Ca6Ni2PdIn3 (Cmmm)

Ca6Ni2PdIn3 was modelled from Ca2PdIn (P4/mmm) by replacing 66.7% of the Pd by Ni in an ordered pattern.

r2SCAN: meta-GGA DFT, gave the structure
HSE06: hybrid DFT, relaxed for itself
PBEsol: plane-wave DFT, relaxed for itself
PET-OMat-S: machine-learned potential, relaxed for itself

Computing times, on virtual CPUs of a shared AMD EPYC server
Method | k-points | One run
r2SCAN | 6×4×6 | 2.6 min on 1 CPU
PBEsol | 6×4×6 | 84 s on 1 CPU
r2SCAN (second run) | 6×4×6 | 86 s on 1 CPU
HSE06 | 6×4×6 | 80 s on 8 CPUs
PET-OMat-S | n/a | under 1 s on 1 CPU
PBEsol+DMFT (w2dynamics) | 8×4×8 | not given
One run is the wall time to compute the 12-atom cell from scratch, at fixed geometry with those k-points, plus any analysis of its bands, orbitals and charges, which differs between methods. DMFT's k-points and times are for primitive cells, which can have fewer atoms, and one run covers its bands and all the iterations of its loop.

The properties listed below are for a state with no moment on Ni. HSE06 tends to make a metal's bands too wide and its moments too large, so a GGA is often nearer to measurement. The density of states is a broadened average over interpolated bands, and can be 20% or more from the value at the Fermi level itself.

Property | r2SCAN | HSE06 | PBEsol | PET-OMat-S
Formation energy (eV/atom) | −0.325 | −0.310 | −0.303 | −0.316
Volume per atom (Å³) | 24.16 | 24.72 | 23.37 | 24.67
Bulk modulus (GPa) | n/a | n/a | 47 | 40
Density of states within 0.4 eV of E_F (states/eV per atom) | 0.58 | 0.46 | 0.61 | n/a
Shear modulus (GPa) | n/a | n/a | 23 | 20
Debye temperature from elasticity (K) | n/a | n/a | 254 | 239

It has no band gap in r2SCAN. It has none in HSE06 either. Dynamical mean-field theory (PBEsol+DMFT in w2dynamics; U = 8.5 eV and J = 0.93 eV on Ni d) describes the paramagnet at 600 K. Such results depend on U and J. The paramagnet is a Fermi liquid. It has a mass enhancement of 1.1 and no large unscreened d moment.

At 0 K, r2SCAN finds no imaginary vibration at the zone centre.

{"space_group": "Cmmm (No. 65)", "abc_angstrom": [4.978, 14.911, 7.81], "angles": [90, 90, 90], "sites": [["Ca", "8n", 0, 0.3318, 0.2162], ["Ca", "4k", 0, 0, 0.2176], ["Ni", "4i", 0, 0.1677, 0], ["Pd", "2b", 0, 0.5, 0], ["In", "4j", 0, 0.1663, 0.5], ["In", "2c", 0, 0.5, 0.5]]}